Relaxed structures: CdZnSSe

In CdZnSSe, one S atom in 9 was replaced by Cl, Te or I. All runs used one cell of 36 atoms, in which the atoms and the lattice relaxed.

Cl substituting for S in CdZnSSe (P3m1), 1 in 9, relaxed in r2SCAN (VASP):
{"group": "R3m", "cell": {"a": 12.28, "c": 20.335}, "sites": [["Cd", "3a", 0, 0, 0.1125], ["Cd", "3a", 0, 0, 0.4378], ["Cd", "3a", 0, 0, 0.7728], ["Cd", "18c", 0.0001, 0.3347, 0.1057], ["Cl", "3a", 0, 0, 0.9821], ["S", "3a", 0, 0, 0.3126], ["S", "3a", 0, 0, 0.648], ["S", "18c", 0.0035, 0.334, 0.3139], ["Se", "9b", 0.1084, 0.5542, 0.8267], ["Se", "9b", 0.1106, 0.2211, 0.4937], ["Se", "9b", 0.111, 0.5555, 0.4939], ["Zn", "9b", 0.079, 0.5395, 0.6118], ["Zn", "9b", 0.1099, 0.2198, 0.6143], ["Zn", "9b", 0.1107, 0.2214, 0.2817]]}

Cl substituting for S in CdZnSSe (P3m1), 1 in 9, relaxed in PBEsol (VASP):
{"group": "R3m", "cell": {"a": 12.193, "c": 20.175}, "sites": [["Cd", "3a", 0, 0, 0.1041], ["Cd", "3a", 0, 0, 0.439], ["Cd", "3a", 0, 0, 0.7792], ["Cd", "18c", 0.0016, 0.3336, 0.1055], ["Cl", "3a", 0, 0, 0.6483], ["S", "3a", 0, 0, 0.3144], ["S", "3a", 0, 0, 0.9791], ["S", "18c", 0.0037, 0.3344, 0.9806], ["Se", "9b", 0.108, 0.554, 0.4932], ["Se", "9b", 0.1105, 0.221, 0.1602], ["Se", "9b", 0.111, 0.222, 0.4938], ["Zn", "9b", 0.0817, 0.5409, 0.2793], ["Zn", "9b", 0.11, 0.2201, 0.2813], ["Zn", "9b", 0.1107, 0.2214, 0.9486]]}

Te substituting for S in CdZnSSe (P3m1), 1 in 9, relaxed in r2SCAN (VASP):
{"group": "R3m", "cell": {"a": 12.223, "c": 20.435}, "sites": [["Cd", "3a", 0, 0, 0.1061], ["Cd", "3a", 0, 0, 0.44], ["Cd", "3a", 0, 0, 0.7834], ["Cd", "18c", 0.0001, 0.3354, 0.4378], ["S", "3a", 0, 0, 0.3145], ["S", "3a", 0, 0, 0.9812], ["S", "18c", 0.0001, 0.3366, 0.647], ["Se", "9b", 0.1065, 0.5533, 0.4967], ["Se", "9b", 0.1078, 0.5539, 0.1579], ["Se", "9b", 0.1103, 0.5552, 0.827], ["Te", "3a", 0, 0, 0.6484], ["Zn", "9b", 0.0924, 0.5462, 0.2777], ["Zn", "9b", 0.11, 0.555, 0.6162], ["Zn", "9b", 0.1104, 0.2209, 0.2803]]}

Te substituting for S in CdZnSSe (P3m1), 1 in 9, relaxed in PBEsol (VASP):
{"group": "R3m", "cell": {"a": 12.139, "c": 20.284}, "sites": [["Cd", "3a", 0, 0, 0.106], ["Cd", "3a", 0, 0, 0.4399], ["Cd", "3a", 0, 0, 0.7831], ["Cd", "18c", 0.0002, 0.3354, 0.4376], ["S", "3a", 0, 0, 0.3146], ["S", "3a", 0, 0, 0.9813], ["S", "18c", 0.0032, 0.3333, 0.9803], ["Se", "9b", 0.1066, 0.5533, 0.4966], ["Se", "9b", 0.1078, 0.5539, 0.1579], ["Se", "9b", 0.1102, 0.5551, 0.8268], ["Te", "3a", 0, 0, 0.6481], ["Zn", "9b", 0.0921, 0.5461, 0.2781], ["Zn", "9b", 0.1104, 0.2209, 0.2806], ["Zn", "9b", 0.1105, 0.5553, 0.6166]]}

I substituting for S in CdZnSSe (P3m1), 1 in 9, relaxed in r2SCAN (VASP):
{"group": "R3m", "cell": {"a": 12.339, "c": 20.432}, "sites": [["Cd", "3a", 0, 0, 0.1259], ["Cd", "3a", 0, 0, 0.4377], ["Cd", "3a", 0, 0, 0.7737], ["Cd", "18c", 0.0008, 0.3322, 0.4382], ["I", "3a", 0, 0, 0.9827], ["S", "3a", 0, 0, 0.3124], ["S", "3a", 0, 0, 0.6483], ["S", "18c", 0.0049, 0.3335, 0.3136], ["Se", "9b", 0.1034, 0.5517, 0.8286], ["Se", "9b", 0.1083, 0.5541, 0.492], ["Se", "9b", 0.1106, 0.2212, 0.4932], ["Zn", "9b", 0.0675, 0.5338, 0.6093], ["Zn", "9b", 0.1091, 0.2181, 0.6136], ["Zn", "9b", 0.1107, 0.5553, 0.9496]]}

I substituting for S in CdZnSSe (P3m1), 1 in 9, relaxed in PBEsol (VASP):
{"group": "R3m", "cell": {"a": 12.248, "c": 20.275}, "sites": [["Cd", "3a", 0, 0, 0.1043], ["Cd", "3a", 0, 0, 0.4399], ["Cd", "3a", 0, 0, 0.7917], ["Cd", "18c", 0.0009, 0.3322, 0.1047], ["I", "3a", 0, 0, 0.6486], ["S", "3a", 0, 0, 0.3149], ["S", "3a", 0, 0, 0.9792], ["S", "18c", 0.005, 0.3338, 0.9803], ["Se", "9b", 0.1033, 0.5517, 0.4951], ["Se", "9b", 0.1085, 0.5543, 0.1584], ["Se", "9b", 0.1106, 0.2212, 0.1599], ["Zn", "9b", 0.0704, 0.5352, 0.2765], ["Zn", "9b", 0.1094, 0.2188, 0.2809], ["Zn", "9b", 0.111, 0.2221, 0.9498]]}
